Relaxed structures: TaNb2N3

One point defect at a time was put into TaNb2N3: Nb-on-Ta antisite; N interstitial. The perfect cell has 24 atoms. Its lattice was held, and the atoms relaxed.

A neutral Nb-on-Ta antisite in TaNb2N3 (P-6m2), 24-atom cell, relaxed in PBEsol (VASP):
{"group": "P-6m2", "cell": {"a": 5.862, "c": 8.587}, "sites": [["N", "1c", "1/3", "2/3", 0], ["N", "2h", "1/3", "2/3", 0.3342], ["N", "3j", 0.3332, 0.1666, 0], ["N", "6n", 0.3351, 0.1676, 0.3337], ["Nb", "1b", 0, 0, 0.5], ["Nb", "2g", 0, 0, 0.1668], ["Nb", "6n", 0.5, 0, 0.1663], ["Ta", "3k", 0.5004, 0.0008, 0.5]]}
